Relaxed structures: La2YMn4Sn4

Hydrostatic pressure was applied to La2YMn4Sn4. The atoms and the lattice relaxed at each pressure.

La2YMn4Sn4 (Immm), spin-polarized, not the ground state, relaxed in HISS:
{"group": "Immm", "cell": {"a": 4.66, "b": 7.65, "c": 15.491}, "sites": [["La", "4j", 0, 0.5, 0.1231], ["Mn", "8l", 0, 0.3107, 0.3302], ["Sn", "4h", 0, 0.203, 0.5], ["Sn", "4i", 0, 0, 0.2149], ["Y", "2a", 0, 0, 0]]}

La2YMn4Sn4 (Immm), spin-polarized, not the ground state, relaxed in HSE06:
{"group": "Immm", "cell": {"a": 4.668, "b": 7.582, "c": 15.425}, "sites": [["La", "4j", 0, 0.5, 0.1245], ["Mn", "8l", 0, 0.3106, 0.3291], ["Sn", "4h", 0, 0.2029, 0.5], ["Sn", "4i", 0, 0, 0.2139], ["Y", "2a", 0, 0, 0]]}

La2YMn4Sn4 (Immm), at 2 GPa, spin-polarized, not the ground state, relaxed in r2SCAN:
{"group": "Immm", "cell": {"a": 4.664, "b": 7.267, "c": 15.219}, "sites": [["La", "4j", 0, 0.5, 0.1282], ["Mn", "8l", 0, 0.3126, 0.3289], ["Sn", "4h", 0, 0.2047, 0.5], ["Sn", "4i", 0, 0, 0.212], ["Y", "2a", 0, 0, 0]]}

La2YMn4Sn4 (Immm), at 2 GPa, spin-polarized, not the ground state, relaxed in PBEsol:
{"group": "Immm", "cell": {"a": 4.591, "b": 6.973, "c": 14.743}, "sites": [["La", "4j", 0, 0.5, 0.1308], ["Mn", "8l", 0, 0.3149, 0.3246], ["Sn", "4h", 0, 0.2099, 0.5], ["Sn", "4i", 0, 0, 0.2121], ["Y", "2a", 0, 0, 0]]}

La2YMn4Sn4 (Immm), at 2 GPa, spin-polarized, not the ground state, relaxed in HISS:
{"group": "Immm", "cell": {"a": 4.63, "b": 7.533, "c": 15.35}, "sites": [["La", "4j", 0, 0.5, 0.1237], ["Mn", "8l", 0, 0.3099, 0.3299], ["Sn", "4h", 0, 0.2029, 0.5], ["Sn", "4i", 0, 0, 0.214], ["Y", "2a", 0, 0, 0]]}

La2YMn4Sn4 (Immm), at 2 GPa, spin-polarized, not the ground state, relaxed in HSE06:
{"group": "Immm", "cell": {"a": 4.637, "b": 7.467, "c": 15.29}, "sites": [["La", "4j", 0, 0.5, 0.125], ["Mn", "8l", 0, 0.3098, 0.3289], ["Sn", "4h", 0, 0.203, 0.5], ["Sn", "4i", 0, 0, 0.2131], ["Y", "2a", 0, 0, 0]]}

La2YMn4Sn4 (Immm), at 4 GPa, spin-polarized, not the ground state, relaxed in r2SCAN:
{"group": "Immm", "cell": {"a": 4.633, "b": 7.172, "c": 15.116}, "sites": [["La", "4j", 0, 0.5, 0.1285], ["Mn", "8l", 0, 0.3116, 0.3286], ["Sn", "4h", 0, 0.2052, 0.5], ["Sn", "4i", 0, 0, 0.2115], ["Y", "2a", 0, 0, 0]]}

La2YMn4Sn4 (Immm), at 4 GPa, spin-polarized, not the ground state, relaxed in PBEsol:
{"group": "Immm", "cell": {"a": 4.563, "b": 6.905, "c": 14.579}, "sites": [["La", "4j", 0, 0.5, 0.1312], ["Mn", "8l", 0, 0.3145, 0.3235], ["Sn", "4h", 0, 0.2103, 0.5], ["Sn", "4i", 0, 0, 0.2116], ["Y", "2a", 0, 0, 0]]}

La2YMn4Sn4 (Immm), at 4 GPa, spin-polarized, not the ground state, relaxed in HISS:
{"group": "Immm", "cell": {"a": 4.605, "b": 7.431, "c": 15.235}, "sites": [["La", "4j", 0, 0.5, 0.1243], ["Mn", "8l", 0, 0.3092, 0.3297], ["Sn", "4h", 0, 0.2027, 0.5], ["Sn", "4i", 0, 0, 0.2133], ["Y", "2a", 0, 0, 0]]}

La2YMn4Sn4 (Immm), at 4 GPa, spin-polarized, not the ground state, relaxed in HSE06:
{"group": "Immm", "cell": {"a": 4.611, "b": 7.365, "c": 15.176}, "sites": [["La", "4j", 0, 0.5, 0.1255], ["Mn", "8l", 0, 0.3091, 0.3288], ["Sn", "4h", 0, 0.203, 0.5], ["Sn", "4i", 0, 0, 0.2123], ["Y", "2a", 0, 0, 0]]}

La2YMn4Sn4 (Immm), at 6 GPa, spin-polarized, not the ground state, relaxed in r2SCAN:
{"group": "Immm", "cell": {"a": 4.605, "b": 7.093, "c": 15.015}, "sites": [["La", "4j", 0, 0.5, 0.1286], ["Mn", "8l", 0, 0.3106, 0.3283], ["Sn", "4h", 0, 0.2058, 0.5], ["Sn", "4i", 0, 0, 0.2109], ["Y", "2a", 0, 0, 0]]}

La2YMn4Sn4 (Immm), at 6 GPa, spin-polarized, not the ground state, relaxed in PBEsol:
{"group": "Immm", "cell": {"a": 4.536, "b": 6.848, "c": 14.42}, "sites": [["La", "4j", 0, 0.5, 0.1315], ["Mn", "8l", 0, 0.3143, 0.3226], ["Sn", "4h", 0, 0.2108, 0.5], ["Sn", "4i", 0, 0, 0.2111], ["Y", "2a", 0, 0, 0]]}

La2YMn4Sn4 (Immm), at 6 GPa, spin-polarized, not the ground state, relaxed in HISS:
{"group": "Immm", "cell": {"a": 4.581, "b": 7.339, "c": 15.125}, "sites": [["La", "4j", 0, 0.5, 0.1247], ["Mn", "8l", 0, 0.3087, 0.3294], ["Sn", "4h", 0, 0.2028, 0.5], ["Sn", "4i", 0, 0, 0.2126], ["Y", "2a", 0, 0, 0]]}

La2YMn4Sn4 (Immm), at 6 GPa, spin-polarized, not the ground state, relaxed in HSE06:
{"group": "Immm", "cell": {"a": 4.589, "b": 7.272, "c": 15.073}, "sites": [["La", "4j", 0, 0.5, 0.1258], ["Mn", "8l", 0, 0.3084, 0.3287], ["Sn", "4h", 0, 0.2032, 0.5], ["Sn", "4i", 0, 0, 0.2116], ["Y", "2a", 0, 0, 0]]}
